Relaxed structures: Ga2Al2As3Sb

In Ga2Al2As3Sb, one As atom in 12 (site 1 of 2) was replaced by Si, S or Ge. All runs used one cell of 32 atoms, in which the atoms and the lattice relaxed.

Si substituting for As (site 1 of 2) in Ga2Al2As3Sb (Cmm2), 1 in 12, relaxed in r2SCAN:
32
Lattice="-8.1929 0.0008 -5.7915 8.1929 -0.0008 -5.7915 0.0008 -8.202 5.7915" pbc="T T T"
Sb 0.017 -0.003 -10.141
Ga -2.096 -0.001 -8.637
As 2.048 -2.05 -7.253
As -2.048 -2.05 -7.233
Al 0.006 -2.136 -5.852
Al -4.102 -1.965 -5.852
Al 0.007 -6.063 -5.84
Al 4.088 -1.962 -5.848
Sb -4.093 -4.109 -4.363
As 0.011 -4.093 -4.334
Sb 4.08 -4.098 -4.349
As -4.107 -0.007 -4.334
As 4.107 -0.002 -4.328
Ga -6.203 -4.103 -2.853
Ga -1.982 -4.103 -2.852
Ga 2.118 -8.138 -2.794
Ga 1.979 -4.165 -2.794
Ga 6.193 -4.1 -2.845
As 2.049 -2.052 -1.462
As -6.144 -6.151 -1.448
As -2.057 -6.151 -1.443
Si 2.049 -6.152 -1.435
As 6.155 -6.153 -1.443
As -2.048 -2.05 -1.444
Al 4.081 -6.253 -0.076
Al 0.017 -6.05 -0.076
Al 0.009 -2.139 -0.057
Al -4.102 -6.239 -0.048
Sb -0.002 -8.194 1.429
As -0.01 -4.1 1.463
Ga -2.113 -8.2 2.94
Ga 2.108 -8.2 2.939

Si substituting for As (site 1 of 2) in Ga2Al2As3Sb (Cmm2), 1 in 12, relaxed in PBEsol:
32
Lattice="-8.1775 0.0012 -5.7826 8.1775 -0.0012 -5.7826 0.0012 -8.1823 5.7826" pbc="T T T"
Sb 0.02 -0.004 -10.125
Ga -2.089 -0.001 -8.623
As -2.044 -2.045 -7.224
As 2.044 -2.044 -7.247
Al 0.007 -6.046 -5.83
Al 0.007 -2.133 -5.843
Al -4.096 -1.958 -5.843
Al 4.08 -1.955 -5.84
Sb -4.084 -4.101 -4.358
As 0.012 -4.082 -4.32
Sb 4.07 -4.088 -4.343
As -4.101 -0.008 -4.32
As 4.1 -0.001 -4.315
Ga 2.114 -8.118 -2.789
Ga 1.977 -4.156 -2.789
Ga -6.19 -4.094 -2.85
Ga -1.98 -4.092 -2.847
Ga 6.178 -4.091 -2.84
As 2.045 -2.048 -1.465
As -6.132 -6.136 -1.448
As -2.053 -6.136 -1.443
Si 2.045 -6.137 -1.433
As 6.143 -6.138 -1.443
As -2.044 -2.045 -1.444
Al 4.072 -6.242 -0.078
Al 0.018 -6.032 -0.078
Al 0.009 -2.137 -0.057
Al -4.094 -6.227 -0.048
Sb -0.003 -8.172 1.424
As -0.011 -4.091 1.468
Ga -2.107 -8.18 2.936
Ga 2.103 -8.179 2.933

S substituting for As (site 1 of 2) in Ga2Al2As3Sb (Cmm2), 1 in 12, relaxed in r2SCAN:
32
Lattice="-8.145 0.0215 -5.7694 8.145 -0.0215 -5.7694 0.0213 -8.3019 5.7694" pbc="T T T"
Ga 2.125 -0.092 -8.597
As -2.031 -2.07 -7.226
As 2.047 -2.114 -7.192
Al 0.007 -6.136 -5.818
Al -0.004 -2.167 -5.818
Al -4.058 -1.973 -5.818
Al 4.085 -2.009 -5.804
Sb -4.088 -4.151 -4.371
Sb 0.029 -8.282 -4.327
As -0.013 -4.155 -4.324
Sb 4.076 -4.181 -4.327
Ga -2.081 -8.285 -2.824
Ga 6.185 -4.178 -2.824
Ga -6.163 -4.148 -2.821
Ga -1.989 -4.149 -2.832
Ga 1.958 -4.07 -2.828
As -2.031 -2.07 -1.451
As 6.095 -6.252 -1.446
As -6.093 -6.21 -1.442
As -1.991 -6.212 -1.446
S 2.052 -6.232 -1.423
As 2.036 -2.048 -1.422
Al 4.043 -6.338 -0.063
Al 0.061 -6.126 -0.063
Al -4.048 -6.307 -0.048
Al -0.002 -2.153 -0.034
As -4.027 -8.287 1.445
Sb 0.048 -8.292 1.398
As 4.084 -8.31 1.429
As 0.021 -4.153 1.429
Ga -2.051 -8.293 2.937
Ga 2.123 -8.294 2.948

S substituting for As (site 1 of 2) in Ga2Al2As3Sb (Cmm2), 1 in 12, relaxed in PBEsol:
32
Lattice="-8.1281 0.0225 -5.7614 8.1281 -0.0225 -5.7614 0.0223 -8.2816 5.7614" pbc="T T T"
Ga 2.114 -0.08 -8.582
As -2.026 -2.065 -7.221
As 2.043 -2.103 -7.181
Al 0.007 -6.116 -5.811
Al -0.005 -2.166 -5.808
Al -4.048 -1.963 -5.808
Al 4.078 -2 -5.794
Sb -4.079 -4.14 -4.368
Sb 0.027 -8.261 -4.325
Sb 4.07 -4.173 -4.325
As -0.012 -4.147 -4.309
Ga -2.076 -8.264 -2.819
Ga 6.173 -4.17 -2.819
Ga -6.147 -4.132 -2.815
Ga -1.988 -4.141 -2.826
Ga 1.961 -4.072 -2.821
As -2.026 -2.065 -1.453
As -6.079 -6.194 -1.445
As -1.985 -6.197 -1.447
S 2.049 -6.217 -1.437
As 6.082 -6.237 -1.447
As 2.032 -2.049 -1.42
Al 4.031 -6.326 -0.066
Al 0.067 -6.108 -0.066
Al -4.038 -6.295 -0.05
Al -0.003 -2.152 -0.033
Sb 0.049 -8.271 1.393
As 4.074 -8.29 1.435
As 0.023 -4.144 1.435
As -4.018 -8.264 1.453
Ga -2.043 -8.271 2.935
Ga 2.116 -8.279 2.946

S substituting for As (site 1 of 2) in Ga2Al2As3Sb (Cmm2), 1 in 12, relaxed in HSE06:
32
Lattice="-8.1704 0.0232 -5.7671 8.1704 -0.0232 -5.7671 0.0232 -8.2966 5.7671" pbc="T T T"
Ga 2.141 -0.088 -8.584
As -2.037 -2.068 -7.219
As 2.053 -2.114 -7.188
Al 0.01 -6.13 -5.817
Al -0.001 -2.169 -5.818
Al -4.073 -1.968 -5.818
Al 4.094 -2.011 -5.802
Sb -4.105 -4.149 -4.372
Sb 0.037 -8.275 -4.318
As -0.011 -4.153 -4.321
Sb 4.083 -4.182 -4.318
Ga -2.088 -8.28 -2.825
Ga 6.208 -4.176 -2.825
Ga -6.188 -4.145 -2.819
Ga -1.996 -4.146 -2.835
Ga 1.955 -4.072 -2.817
As -6.11 -6.205 -1.439
As -1.999 -6.208 -1.444
S 2.06 -6.228 -1.427
As 6.119 -6.249 -1.444
As -2.037 -2.068 -1.445
As 2.044 -2.046 -1.421
Al 4.057 -6.34 -0.073
Al 0.063 -6.116 -0.073
Al -4.06 -6.303 -0.049
Al 0.003 -2.149 -0.035
As -4.039 -8.28 1.446
Sb 0.055 -8.284 1.395
As 4.097 -8.307 1.427
As 0.023 -4.15 1.427
Ga -2.054 -8.287 2.932
Ga 2.138 -8.288 2.948

Ge substituting for As (site 1 of 2) in Ga2Al2As3Sb (Cmm2), 1 in 12, relaxed in r2SCAN:
32
Lattice="-8.2004 0.0034 -5.7963 8.2004 -0.0034 -5.7963 0.0034 -8.2071 5.7963" pbc="T T T"
Sb 0.014 -0.003 -10.15
Ga -2.097 -0.003 -8.642
As 2.051 -2.058 -7.258
As -2.049 -2.051 -7.239
Al 0.006 -2.135 -5.86
Al -4.104 -1.966 -5.86
Al 4.094 -1.966 -5.854
Al 0.011 -6.067 -5.846
Sb -4.096 -4.108 -4.365
Sb 4.087 -4.103 -4.354
As 0.007 -4.093 -4.342
As -4.105 -0.008 -4.342
As 4.113 -0.007 -4.328
Ga -6.208 -4.107 -2.856
Ga -1.984 -4.102 -2.854
Ga -2.114 0 -2.854
Ga 2.126 -8.164 -2.811
Ga 1.979 -4.148 -2.811
Ga 6.199 -4.103 -2.846
As 2.05 -2.047 -1.462
As -6.148 -6.153 -1.448
As -2.062 -6.153 -1.447
Ge 2.053 -6.156 -1.422
As 6.168 -6.16 -1.447
As -2.049 -2.051 -1.445
Al 4.108 -6.261 -0.065
Al -0.002 -6.052 -0.065
Al 0.008 -2.139 -0.058
Al -4.106 -6.242 -0.049
Sb 0.001 -8.201 1.432
As -0.011 -4.098 1.468
Ga 2.113 -8.202 2.94

Ge substituting for As (site 1 of 2) in Ga2Al2As3Sb (Cmm2), 1 in 12, relaxed in PBEsol:
32
Lattice="-8.1857 0.0032 -5.7871 8.1857 -0.0032 -5.7871 0.0032 -8.1894 5.7871" pbc="T T T"
Sb 0.016 -0.003 -10.135
Ga -2.09 -0.003 -8.627
As 2.048 -2.053 -7.252
As -2.046 -2.047 -7.229
Al 0.007 -2.133 -5.851
Al -4.098 -1.96 -5.851
Al 0.011 -6.051 -5.836
Al 4.086 -1.958 -5.845
Sb -4.088 -4.101 -4.36
As 0.008 -4.083 -4.328
Sb 4.078 -4.093 -4.348
As -4.099 -0.01 -4.328
As 4.107 -0.006 -4.314
Ga -6.195 -4.1 -2.852
Ga 2.121 -8.147 -2.806
Ga -1.983 -4.093 -2.849
Ga 1.977 -4.139 -2.806
Ga 6.184 -4.093 -2.84
Ga -2.108 -0.001 -2.849
As 2.047 -2.043 -1.465
As -6.137 -6.14 -1.448
As -2.06 -6.139 -1.447
Ge 2.049 -6.143 -1.419
As 6.157 -6.146 -1.447
As -2.046 -2.047 -1.444
Al 4.102 -6.251 -0.065
Al -0.004 -6.034 -0.065
Al 0.008 -2.138 -0.058
Al -4.099 -6.232 -0.048
Sb 0 -8.182 1.427
As -0.013 -4.09 1.473
Ga 2.107 -8.182 2.935

Ge substituting for As (site 1 of 2) in Ga2Al2As3Sb (Cmm2), 1 in 12, relaxed in HSE06:
32
Lattice="-8.2181 0.0208 -5.7996 8.2181 -0.0208 -5.7996 0.0208 -8.2213 5.7996" pbc="T T T"
Ga -2.099 0.002 -8.644
As 2.063 -2.07 -7.26
As -2.049 -2.05 -7.241
Al 0.01 -2.133 -5.865
Al -4.109 -1.967 -5.865
Al 4.107 -1.983 -5.853
Al 0.026 -6.079 -5.848
Sb 0.036 -8.219 -4.353
Sb -4.101 -4.109 -4.372
As 0.01 -4.097 -4.351
Sb 4.105 -4.124 -4.353
As -4.109 -0.004 -4.351
As 4.125 -0.02 -4.33
Ga -6.213 -4.104 -2.859
Ga -1.983 -4.106 -2.858
Ga -2.116 0.006 -2.858
Ga 2.159 -8.195 -2.818
Ga 1.981 -4.147 -2.818
Ga 6.219 -4.123 -2.844
As 2.057 -2.051 -1.46
As -6.148 -6.15 -1.446
As -2.057 -6.157 -1.446
Ge 2.07 -6.171 -1.423
As 6.198 -6.185 -1.446
As -2.049 -2.05 -1.443
Al 4.138 -6.287 -0.062
Al 0.002 -6.055 -0.062
Al 0.013 -2.138 -0.054
Al -4.104 -6.242 -0.048
Sb 0.023 -8.213 1.428
As -0.005 -4.101 1.469
Ga 2.135 -8.217 2.941
